Relaxed structures: Na2Ti2O5

In Na2Ti2O5, every Ti atom was replaced by Ge, Sn or Hf. Each began in the structure of Na2Ti2O5, and the atoms and the lattice relaxed within its symmetry.

Na2Ti2O5 (C2/m), relaxed in LDA+U (SIESTA):
{"group": "C2/m", "cell": {"a": 11.691, "b": 3.659, "c": 5.607, "beta": 99.91}, "sites": [["Na", "4i", 0.0946, 0.5, 0.3434], ["O", "2a", 0, 0, 0], ["O", "4i", 0.1234, 0, 0.5855], ["O", "4i", 0.1782, 0.5, 0.0067], ["Ti", "4i", 0.1461, 0, 0.8959]]}

Na2Ge2O5 (C2/m), unstable to distortion according to a learned potential, relaxed in PBEsol (our DFT code):
{"group": "C2/m", "cell": {"a": 10.802, "b": 3.634, "c": 6.096, "beta": 96.69}, "sites": [["Ge", "4i", 0.1467, 0, 0.8937], ["Na", "4i", 0.1301, 0.5, 0.3912], ["O", "2a", 0, 0, 0], ["O", "4i", 0.1419, 0, 0.6131], ["O", "4i", 0.1796, 0.5, 0.9947]]}

Na2Ge2O5 (C2/m), unstable to distortion according to a learned potential, relaxed in LDA+U (SIESTA):
{"group": "C2/m", "cell": {"a": 10.77, "b": 3.642, "c": 5.905, "beta": 98.17}, "sites": [["Ge", "4i", 0.1456, 0, 0.8864], ["Na", "4i", 0.1289, 0.5, 0.3785], ["O", "2a", 0, 0, 0], ["O", "4i", 0.141, 0, 0.5967], ["O", "4i", 0.1785, 0.5, 0.9935]]}

Na2Sn2O5 (C2/m), unstable to distortion according to a learned potential, relaxed in r2SCAN (our DFT code):
{"group": "C2/m", "cell": {"a": 12.338, "b": 3.727, "c": 6.346, "beta": 94.8}, "sites": [["Na", "4i", 0.1484, 0.5, 0.4044], ["O", "2a", 0, 0, 0], ["O", "4i", 0.1514, 0, 0.6], ["O", "4i", 0.1805, 0.5, 0.0299], ["Sn", "4i", 0.1447, 0, 0.8983]]}

Na2Sn2O5 (C2/m), unstable to distortion according to a learned potential, relaxed in PBEsol (our DFT code):
{"group": "C2/m", "cell": {"a": 12.391, "b": 3.721, "c": 6.399, "beta": 94.13}, "sites": [["Na", "4i", 0.1488, 0.5, 0.4075], ["O", "2a", 0, 0, 0], ["O", "4i", 0.1519, 0, 0.6025], ["O", "4i", 0.1804, 0.5, 0.0343], ["Sn", "4i", 0.145, 0, 0.8994]]}

Na2Hf2O5 (C2/m), relaxed in PBEsol (our DFT code):
{"group": "C2/m", "cell": {"a": 12.615, "b": 3.842, "c": 6.128, "beta": 93.16}, "sites": [["Hf", "4i", 0.1473, 0, 0.9081], ["Na", "4i", 0.1499, 0.5, 0.4106], ["O", "2a", 0, 0, 0], ["O", "4i", 0.1512, 0, 0.6025], ["O", "4i", 0.1808, 0.5, 0.0172]]}

Na2Hf2O5 (C2/m), relaxed in LDA+U (SIESTA):
{"group": "C2/m", "cell": {"a": 12.342, "b": 3.836, "c": 5.922, "beta": 95.69}, "sites": [["Hf", "4i", 0.1466, 0, 0.9001], ["Na", "4i", 0.1457, 0.5, 0.3965], ["O", "2a", 0, 0, 0], ["O", "4i", 0.148, 0, 0.5857], ["O", "4i", 0.1807, 0.5, 0.0079]]}

Na2Ge2O5 (C2/m), held on the lattice of Na2Ti2O5, relaxed in r2SCAN (our DFT code):
{"group": "C2/m", "cell": {"a": 11.723, "b": 3.654, "c": 5.736, "beta": 99.07}, "sites": [["Ge", "4i", 0.1426, 0, 0.899], ["Na", "4i", 0.1252, 0.5, 0.3817], ["O", "2a", 0, 0, 0], ["O", "4i", 0.1353, 0, 0.6025], ["O", "4i", 0.1827, 0.5, 0.0043]]}

Na2Ge2O5 (C2/m), held on the lattice of Na2Ti2O5, relaxed in PBEsol (our DFT code):
{"group": "C2/m", "cell": {"a": 11.621, "b": 3.661, "c": 5.78, "beta": 98.92}, "sites": [["Ge", "4i", 0.1431, 0, 0.8972], ["Na", "4i", 0.1268, 0.5, 0.3829], ["O", "2a", 0, 0, 0], ["O", "4i", 0.136, 0, 0.6016], ["O", "4i", 0.1825, 0.5, 0.0039]]}

Na2Ge2O5 (C2/m), held on the lattice of Na2Ti2O5, relaxed in LDA+U (SIESTA):
{"group": "C2/m", "cell": {"a": 11.697, "b": 3.657, "c": 5.608, "beta": 99.89}, "sites": [["Ge", "4i", 0.1423, 0, 0.892], ["Na", "4i", 0.1221, 0.5, 0.3718], ["O", "2a", 0, 0, 0], ["O", "4i", 0.1338, 0, 0.5866], ["O", "4i", 0.1827, 0.5, 0.0049]]}
